Relaxed structures: TiCo2Ni3Al4

The amount of Zn in TiCo2Ni3Al4 was varied, by putting it in place of one Al atom (site 2 of 4) in cells of 50, 20 and 10 atoms. In each cell the atoms and the lattice relaxed.

TiCo2Ni3Al4 (P4mm), relaxed in PBEsol (our DFT code):
{"group": "P4mm", "cell": {"a": 2.824, "c": 14.797}, "sites": [["Al", "1b", 0.5, 0.5, 0.1034], ["Al", "1b", 0.5, 0.5, 0.2947], ["Al", "1b", 0.5, 0.5, 0.4912], ["Al", "1b", 0.5, 0.5, 0.9108], ["Co", "1a", 0, 0, 0.008], ["Co", "1a", 0, 0, 0.1997], ["Ni", "1a", 0, 0, 0.3914], ["Ni", "1a", 0, 0, 0.5875], ["Ni", "1a", 0, 0, 0.8133], ["Ti", "1b", 0.5, 0.5, 0.6999]]}

TiCo2Ni3Al4 (P4mm), relaxed in BLYP (Quantum ESPRESSO):
{"group": "P4mm", "cell": {"a": 2.883, "c": 15.144}, "sites": [["Al", "1b", 0.5, 0.5, 0.1035], ["Al", "1b", 0.5, 0.5, 0.2938], ["Al", "1b", 0.5, 0.5, 0.4908], ["Al", "1b", 0.5, 0.5, 0.9118], ["Co", "1a", 0, 0, 0.0085], ["Co", "1a", 0, 0, 0.1996], ["Ni", "1a", 0, 0, 0.3907], ["Ni", "1a", 0, 0, 0.5867], ["Ni", "1a", 0, 0, 0.8143], ["Ti", "1b", 0.5, 0.5, 0.7003]]}

TiCo2Ni3Al4 (P4mm), relaxed in TPSS (VASP):
{"group": "P4mm", "cell": {"a": 2.833, "c": 14.832}, "sites": [["Al", "1b", 0.5, 0.5, 0.1035], ["Al", "1b", 0.5, 0.5, 0.2949], ["Al", "1b", 0.5, 0.5, 0.4911], ["Al", "1b", 0.5, 0.5, 0.9108], ["Co", "1a", 0, 0, 0.0081], ["Co", "1a", 0, 0, 0.1997], ["Ni", "1a", 0, 0, 0.3913], ["Ni", "1a", 0, 0, 0.5872], ["Ni", "1a", 0, 0, 0.8136], ["Ti", "1b", 0.5, 0.5, 0.6999]]}

TiCo2Ni3Al4 (P4mm), relaxed in HSE06 (our DFT code):
{"group": "P4mm", "cell": {"a": 2.83, "c": 14.704}, "sites": [["Al", "1b", 0.5, 0.5, 0.1035], ["Al", "1b", 0.5, 0.5, 0.2949], ["Al", "1b", 0.5, 0.5, 0.4908], ["Al", "1b", 0.5, 0.5, 0.9109], ["Co", "1a", 0, 0, 0.0091], ["Co", "1a", 0, 0, 0.1998], ["Ni", "1a", 0, 0, 0.3898], ["Ni", "1a", 0, 0, 0.5855], ["Ni", "1a", 0, 0, 0.8152], ["Ti", "1b", 0.5, 0.5, 0.7005]]}

TiCo2Ni3Al4 (P4mm), relaxed in AM05 (SIESTA):
{"group": "P4mm", "cell": {"a": 2.826, "c": 14.803}, "sites": [["Al", "1b", 0.5, 0.5, 0.1034], ["Al", "1b", 0.5, 0.5, 0.2948], ["Al", "1b", 0.5, 0.5, 0.4912], ["Al", "1b", 0.5, 0.5, 0.9107], ["Co", "1a", 0, 0, 0.0078], ["Co", "1a", 0, 0, 0.1998], ["Ni", "1a", 0, 0, 0.3916], ["Ni", "1a", 0, 0, 0.588], ["Ni", "1a", 0, 0, 0.8128], ["Ti", "1b", 0.5, 0.5, 0.7]]}

Zn substituting for Al (site 2 of 4) in TiCo2Ni3Al4 (P4mm), 5% Zn, spin-polarized, relaxed in r2SCAN (our DFT code):
{"group": "P4", "cell": {"a": 6.34, "c": 14.789}, "sites": [["Al", "1b", 0.5, 0.5, 0.1049], ["Al", "1b", 0.5, 0.5, 0.4887], ["Al", "1b", 0.5, 0.5, 0.9133], ["Al", "4d", 0.0997, 0.3001, 0.1041], ["Al", "4d", 0.0998, 0.2999, 0.4895], ["Al", "4d", 0.0999, 0.3001, 0.9132], ["Al", "4d", 0.1016, 0.3006, 0.293], ["Co", "1a", 0, 0, 0.0091], ["Co", "1a", 0, 0, 0.2001], ["Co", "4d", 0.1983, 0.6008, 0.1993], ["Co", "4d", 0.2002, 0.6001, 0.0091], ["Ni", "1a", 0, 0, 0.3897], ["Ni", "1a", 0, 0, 0.584], ["Ni", "1a", 0, 0, 0.8162], ["Ni", "4d", 0.1971, 0.6009, 0.3908], ["Ni", "4d", 0.2001, 0.6001, 0.8164], ["Ni", "4d", 0.2007, 0.6, 0.5837], ["Ti", "1b", 0.5, 0.5, 0.7005], ["Ti", "4d", 0.1001, 0.3003, 0.7004], ["Zn", "1b", 0.5, 0.5, 0.2949]]}

Zn substituting for Al (site 2 of 4) in TiCo2Ni3Al4 (P4mm), 5% Zn, spin-polarized, relaxed in PBEsol (our DFT code):
{"group": "P4", "cell": {"a": 6.305, "c": 14.83}, "sites": [["Al", "1b", 0.5, 0.5, 0.1041], ["Al", "1b", 0.5, 0.5, 0.4898], ["Al", "1b", 0.5, 0.5, 0.9115], ["Al", "4d", 0.0997, 0.3, 0.1033], ["Al", "4d", 0.0997, 0.2997, 0.4908], ["Al", "4d", 0.0999, 0.3001, 0.9114], ["Al", "4d", 0.102, 0.3008, 0.2939], ["Co", "1a", 0, 0, 0.0079], ["Co", "1a", 0, 0, 0.1998], ["Co", "4d", 0.1985, 0.6007, 0.199], ["Co", "4d", 0.2003, 0.6001, 0.008], ["Ni", "1a", 0, 0, 0.3906], ["Ni", "1a", 0, 0, 0.5874], ["Ni", "1a", 0, 0, 0.814], ["Ni", "4d", 0.197, 0.6009, 0.3919], ["Ni", "4d", 0.2001, 0.6001, 0.8142], ["Ni", "4d", 0.2008, 0.5999, 0.5867], ["Ti", "1b", 0.5, 0.5, 0.7005], ["Ti", "4d", 0.1002, 0.3003, 0.7004], ["Zn", "1b", 0.5, 0.5, 0.2958]]}

Zn substituting for Al (site 2 of 4) in TiCo2Ni3Al4 (P4mm), 12.5% Zn, spin-polarized, relaxed in r2SCAN (our DFT code):
20
Lattice="-2.8228 2.8228 0 -2.8228 -2.8228 0 2.8228 0 14.8801" pbc="T T T"
Co -2.823 0 0.131
Co 0 0 0.131
Al -1.411 1.411 1.546
Al -1.411 -1.411 1.559
Co -2.823 0 2.953
Co 0 0 2.953
Zn -1.411 -1.411 4.385
Al -1.411 1.411 4.362
Ni -2.823 0 5.828
Ni 0 0 5.828
Al -1.411 -1.411 7.277
Al -1.411 1.411 7.285
Ni -2.823 0 8.69
Ni 0 0 8.69
Ti -1.411 -1.411 10.417
Ti -1.411 1.411 10.421
Ni -2.823 0 12.148
Ni 0 0 12.148
Al -1.411 -1.411 13.582
Al -1.411 1.411 13.585

Zn substituting for Al (site 2 of 4) in TiCo2Ni3Al4 (P4mm), 12.5% Zn, spin-polarized, relaxed in PBEsol (our DFT code):
20
Lattice="-2.8181 2.8181 0 -2.8181 -2.8181 0 2.8181 0 14.8347" pbc="T T T"
Co -2.818 0 0.116
Co 0 0 0.116
Al -1.409 1.409 1.536
Al -1.409 -1.409 1.55
Co -2.818 0 2.944
Co 0 0 2.944
Zn -1.409 -1.409 4.375
Al -1.409 1.409 4.352
Ni -2.818 0 5.82
Ni 0 0 5.82
Al -1.409 -1.409 7.268
Al -1.409 1.409 7.278
Ni -2.818 0 8.699
Ni 0 0 8.699
Ti -1.409 -1.409 10.391
Ti -1.409 1.409 10.392
Ni -2.818 0 12.082
Ni 0 0 12.082
Al -1.409 -1.409 13.523
Al -1.409 1.409 13.526

Zn substituting for Al (site 2 of 4) in TiCo2Ni3Al4 (P4mm), 12.5% Zn, spin-polarized, relaxed in HSE06 (our DFT code) (doubtful):
20
Lattice="-2.8239 2.8239 0 -2.8239 -2.8239 0 2.8239 0 15.1698" pbc="T T T"
Co -2.824 0 0.102
Co 0 0 0.102
Al -1.412 1.412 1.539
Al -1.412 -1.412 1.554
Co -2.824 0 2.97
Co 0 0 2.97
Al -1.412 1.412 4.435
Zn -1.412 -1.412 4.457
Ni -2.824 0 5.984
Ni 0 0 5.984
Al -1.412 -1.412 7.443
Al -1.412 1.412 7.45
Ni -2.824 0 8.894
Ni 0 0 8.894
Ti -1.412 -1.412 10.617
Ti -1.412 1.412 10.644
Ni -2.824 0 12.391
Ni 0 0 12.391
Al -1.412 -1.412 13.848
Al -1.412 1.412 13.859

Zn substituting for Al (site 2 of 4) in TiCo2Ni3Al4 (P4mm), 25% Zn, relaxed in r2SCAN (our DFT code):
10
Lattice="2.8251 0 0 0 2.8251 0 0 0 14.8315" pbc="T T T"
Co 0 0 0.115
Al 1.413 1.413 1.554
Co 0 0 2.926
Zn 1.413 1.413 4.369
Ni 0 0 5.835
Al 1.413 1.413 7.262
Ni 0 0 8.695
Ti 1.413 1.413 10.381
Ni 0 0 12.077
Al 1.413 1.413 13.528

Zn substituting for Al (site 2 of 4) in TiCo2Ni3Al4 (P4mm), 25% Zn, relaxed in PBEsol (our DFT code):
10
Lattice="2.8179 0 0 0 2.8179 0 0 0 14.8204" pbc="T T T"
Co 0 0 0.111
Al 1.409 1.409 1.549
Co 0 0 2.931
Zn 1.409 1.409 4.37
Ni 0 0 5.829
Al 1.409 1.409 7.264
Ni 0 0 8.7
Ti 1.409 1.409 10.373
Ni 0 0 12.056
Al 1.409 1.409 13.51

Zn substituting for Al (site 2 of 4) in TiCo2Ni3Al4 (P4mm), 25% Zn, relaxed in BLYP (Quantum ESPRESSO):
10
Lattice="2.8773 0 0 0 2.8773 0 0 0 15.2768" pbc="T T T"
Co 0 0 0.095
Al 1.439 1.439 1.572
Co 0 0 2.962
Zn 1.439 1.439 4.487
Ni 0 0 6.057
Al 1.439 1.439 7.512
Ni 0 0 8.985
Ti 1.439 1.439 10.708
Ni 0 0 12.44
Al 1.439 1.439 13.929

Zn substituting for Al (site 2 of 4) in TiCo2Ni3Al4 (P4mm), 25% Zn, relaxed in TPSS (VASP):
10
Lattice="2.825 0 0 0 2.825 0 0 0 14.853" pbc="T T T"
Co 0 0 0.111
Al 1.412 1.412 1.552
Co 0 0 2.934
Zn 1.412 1.412 4.379
Ni 0 0 5.843
Al 1.412 1.412 7.281
Ni 0 0 8.718
Ti 1.412 1.412 10.396
Ni 0 0 12.086
Al 1.412 1.412 13.539

Zn substituting for Al (site 2 of 4) in TiCo2Ni3Al4 (P4mm), 25% Zn, relaxed in HSE06 (our DFT code):
10
Lattice="2.8248 0 0 0 2.8248 0 0 0 14.8148" pbc="T T T"
Co 0 0 0.109
Al 1.412 1.412 1.554
Co 0 0 2.884
Zn 1.412 1.412 4.351
Ni 0 0 5.855
Al 1.412 1.412 7.27
Ni 0 0 8.69
Ti 1.412 1.412 10.361
Ni 0 0 12.075
Al 1.412 1.412 13.518

Zn substituting for Al (site 2 of 4) in TiCo2Ni3Al4 (P4mm), 25% Zn, relaxed in AM05 (SIESTA):
10
Lattice="2.8181 0 0 0 2.8181 0 0 0 14.8423" pbc="T T T"
Co 0 0 0.108
Al 1.409 1.409 1.549
Co 0 0 2.933
Zn 1.409 1.409 4.378
Ni 0 0 5.842
Al 1.409 1.409 7.276
Ni 0 0 8.719
Ti 1.409 1.409 10.39
Ni 0 0 12.068
Al 1.409 1.409 13.527
